Computed properties of Sr3SnTi2O9 (P4/mmm)

This crystal was derived from Pb3ZrTi2O9 (P4/mmm; itself made from PbTiO3 by substitution) by replacing Zr by Sn, then replacing Pb by Sr.

Our DFT code relaxed the cell in PBE, with our DFT code's soft PAW datasets, plane waves to 420 eV, Gaussian smearing of 0.02 eV. That geometry also served for LAK (VASP). A copy was also relaxed with the machine-learned potential MACE-MPA-0.

Computing times, on virtual CPUs of a shared Intel Xeon (Granite Rapids) server
Method | k-points | One run
PBE (our DFT code) | 7×7×2 | 20 s on 1 CPU
LAK (VASP) | 7×7×2 | not given
MACE-MPA-0 | n/a | under 1 s on 1 CPU
One run is the wall time to compute the 15-atom cell from scratch, at fixed geometry with those k-points, plus any analysis of its bands, orbitals and charges, which differs between methods.

A machine-learned potential finds that this structure, once disturbed, distorts and gains at least 6 meV per atom.

Property | Method and value
Band gap (eV) | PBE gives 1.86, LAK gives 2.39
Formation energy (eV/atom) | PBE gives −2.801, MACE-MPA-0 gives −2.967
Volume per atom (Å³) | PBE gives 12.76, MACE-MPA-0 gives 12.78
Harmonic-mean electron mass (m_e) | PBE gives 0.646, LAK gives 0.718
Highest TO phonon at Γ (cm⁻¹) | PBE gives 760, MACE-MPA-0 gives 751

In PBE the gap is indirect; the valence edge is mainly O p; the conduction edge is mainly Ti d.

At 0 K, PBE finds it unstable, with imaginary vibration at the zone centre (down to 186i cm⁻¹).

The crystal is tetragonal (P4/mmm). Its primitive cell in POSCAR format:
Sr3SnTi2O9
1.0
4.001 0 0
0 4.001 0
0 0 11.9579
O Ti Sn Sr
9 2 1 3
Direct
0.5 0 0
0.5 0.5 0.8253
0 0.5 0
0.5 0 0.3374
0.5 0.5 0.1747
0 0.5 0.3374
0.5 0 0.6626
0.5 0.5 0.5
0 0.5 0.6626
0.5 0.5 0.3368
0.5 0.5 0.6632
0.5 0.5 0
0 0 0.8241
0 0 0.1759
0 0 0.5

Ti has 6 O at 1.94 to 2.00 Å; Sn has 6 O at 2.00 to 2.09 Å.